SrTbZn2Ga2 (P-3m1)

This crystal was derived from SrYZn2Ga2 (P-3m1) by replacing Y by Tb.

The geometry is from PBEsol (420 eV cutoff) under symmetry constraints. Values from the hybrid HSE06 and the machine-learned potential PET-OMat-S follow a separate relaxation.

Computing times, on virtual CPUs of a shared AMD EPYC server
Method | k-points | One run
PBEsol | 10×10×5 | 71 s on 1 CPU
HISS | 8×8×4 | 3.5 min on 16 CPUs
HSE06 | 8×8×4 | 4.2 min on 16 CPUs
PET-OMat-S | n/a | under 1 s on 1 CPU
One run is the wall time to compute the 6-atom cell from scratch, at fixed geometry with those k-points, plus any analysis of its bands, orbitals and charges, which differs between methods.

PBEsol: Without U the 4f levels lie too near the Fermi level. HSE06: An open 4f shell can settle in one of several states, which need not be the lowest. HSE06 tends to make a metal's bands too wide and its moments too large, so a GGA is often nearer to measurement. The density of states is a broadened average over interpolated bands, and can be 20% or more from the value at the Fermi level itself. Bulk SrTbZn2Ga2 was computed with parallel spins. At its relaxed geometry under PBEsol, the lower of two antiparallel starts ends within 15 meV per magnetic atom, so the true order is left open.

Property | Method and value
Formation energy (eV/atom) | PBEsol gives −0.511, PET-OMat-S gives −0.506
Spin moment per atom (μB) | PBEsol gives 0.98, HSE06 gives 1.02
Volume per atom (Å³) | PBEsol gives 21.64, HSE06 gives 22.93, PET-OMat-S gives 22.96
Bulk modulus (GPa) | PBEsol gives 55, PET-OMat-S gives 45
Density of states at E_F (states/eV per atom) | PBEsol gives 1.36, HSE06 gives 0.31
Shear modulus (GPa) | PBEsol gives 40, PET-OMat-S gives 32

It has no band gap in PBEsol. It has none in HISS or HSE06 either. r2SCAN in a DFT program has no result, as its electronic state failed the program's own checks.

At 0 K, PBEsol finds no imaginary vibration at the zone centre.

The crystal is trigonal (P-3m1). Its primitive cell in POSCAR format:
SrTbZn2Ga2
1.0
4.4526 0 0
-2.2263 3.8561 0
0 0 7.5626
Zn Ga Sr Tb
2 2 1 1
Direct
0.3333 0.6667 0.3008
0.6667 0.3333 0.6992
0.3333 0.6667 0.7005
0.6667 0.3333 0.2995
0 0 0
0 0 0.5